Relaxed structures: Ag2Al2S3Se

In Ag2Al2S3Se, one Ag atom in 8 was replaced by Na or Cd. All runs used one cell of 32 atoms, in which the atoms and the lattice relaxed.

Na substituting for Ag in Ag2Al2S3Se (C2), 1 in 8, relaxed in r2SCAN:
32
Lattice="2.7941 5.8014 -5.2022 -2.7695 5.7844 5.1963 11.8664 0.0262 -0.1422" pbc="T T T"
Ag 12.723 5.851 -4.681
S 10.866 7.384 -3.756
S 4.908 4.462 -3.68
Al 9.198 5.926 -3.287
S 13.221 4.156 -2.82
S 7.36 7.089 -2.671
Al 11.413 3.003 -2.126
Al 5.521 5.928 -2.058
Al 11.433 8.848 -2.119
S 9.748 4.463 -1.646
S 3.876 7.399 -1.598
Ag 7.874 2.922 -0.761
Ag 7.904 8.701 -0.755
Na 2.014 5.756 -0.69
Se 11.883 7.568 -0.164
Se 5.914 4.636 -0.085
Se 0.014 1.736 0.004
Se 5.977 10.436 -0.049
Ag 9.952 5.85 0.533
Ag 3.982 2.894 0.625
Ag 4.014 8.734 0.604
S 8.052 7.338 1.435
S 2.154 4.43 1.59
Al 6.36 5.91 1.887
Al 0.448 8.788 1.947
Al 0.453 3.017 1.979
S 10.476 4.212 2.446
S 4.532 7.089 2.522
Al 2.716 5.911 3.197
S 6.94 4.47 3.534
S 1.021 7.353 3.615
Ag -0.822 5.78 4.514

Na substituting for Ag in Ag2Al2S3Se (C2), 1 in 8, relaxed in PBEsol:
32
Lattice="2.7529 5.7116 -5.1049 -2.7198 5.6935 5.1024 11.9187 0.0345 -0.008" pbc="T T T"
Ag 12.729 5.788 -4.468
S 4.902 4.398 -3.617
S 10.893 7.287 -3.629
Al 9.213 5.841 -3.14
S 13.236 4.114 -2.672
S 7.374 7.029 -2.565
Al 11.434 2.953 -1.974
Al 5.538 5.845 -1.975
Al 11.463 8.725 -1.96
S 9.76 4.402 -1.468
S 3.891 7.309 -1.491
Ag 7.912 2.882 -0.681
Na 2.044 5.642 -0.691
Ag 7.941 8.567 -0.671
Se 0.021 1.663 0.009
Se 5.947 4.521 -0.022
Se 11.945 7.408 -0.036
Se 6.011 10.222 0.035
Ag 10.01 5.772 0.647
Ag 3.998 2.875 0.67
Ag 4.031 8.599 0.668
S 8.122 7.224 1.464
S 2.201 4.366 1.583
Al 6.409 5.819 1.934
Al 0.476 8.642 1.923
Al 0.478 2.976 1.964
S 10.55 4.198 2.535
S 4.583 7.019 2.549
Al 2.767 5.825 3.212
S 6.991 4.412 3.617
S 1.049 7.247 3.635
Ag -0.763 5.687 4.437

Cd substituting for Ag in Ag2Al2S3Se (C2), 1 in 8, relaxed in r2SCAN:
32
Lattice="2.8604 5.7631 -5.1984 -2.7118 5.7337 5.2446 11.9037 0.1567 -0.1315" pbc="T T T"
Ag 12.813 6.106 -4.797
S 10.933 7.421 -3.666
S 4.92 4.477 -3.617
Al 9.235 5.979 -3.242
S 13.217 4.249 -2.972
S 7.363 7.154 -2.752
Al 11.447 3.125 -2.104
Al 5.591 5.949 -2.011
Al 11.554 8.871 -2.042
S 9.782 4.552 -1.568
S 3.925 7.413 -1.504
Ag 8.019 2.829 -0.765
Cd 2.341 5.422 -0.737
Ag 8.037 8.549 -0.733
Se 6.138 4.675 -0.059
Se 0.111 1.764 0.019
Se 0.28 7.394 -0.001
Se 6.182 10.408 0.043
Ag 4.005 3.19 0.475
Ag 10.072 6.071 0.511
Ag 4.129 8.832 0.652
S 8.123 7.368 1.554
S 2.138 4.441 1.742
Al 0.416 3.031 2.035
Al 6.439 5.911 1.962
Al 0.542 8.708 2.003
S 10.462 4.334 2.452
S 4.581 7.079 2.541
Al 2.779 5.929 3.316
S 6.965 4.483 3.64
S 1.051 7.323 3.723
Ag -0.726 5.627 4.547

Cd substituting for Ag in Ag2Al2S3Se (C2), 1 in 8, relaxed in PBEsol (doubtful: this method may have relaxed the cell to another structure than the given one):
32
Lattice="2.7451 5.7211 -5.0995 -2.7111 5.6811 5.0731 12.0078 0.0356 0.0592" pbc="T T T"
Ag 12.807 5.783 -4.402
S 4.931 4.41 -3.616
S 10.953 7.276 -3.592
Al 9.252 5.846 -3.104
S 13.342 4.158 -2.553
S 7.397 7.029 -2.539
Al 11.489 2.968 -1.918
Al 5.568 5.823 -1.946
Al 11.516 8.724 -1.938
S 3.888 7.307 -1.483
S 9.817 4.415 -1.423
Cd 2.034 5.702 -0.658
Ag 7.997 8.566 -0.651
Ag 7.979 2.88 -0.638
Se 12.015 1.698 0.048
Se 6.013 4.515 0.006
Se 12.001 7.405 0.028
Se 6.055 10.218 0.029
Ag 4.074 2.859 0.671
Ag 10.072 5.731 0.716
Ag 4.091 8.598 0.69
S 2.235 4.35 1.544
S 8.2 7.228 1.484
Al 0.471 2.972 1.939
Al 0.53 8.653 1.939
Al 6.483 5.819 1.96
S 10.635 4.181 2.603
S 4.642 7.013 2.56
Al 2.819 5.82 3.202
S 7.06 4.404 3.647
S 1.08 7.22 3.615
Ag -0.754 5.693 4.416
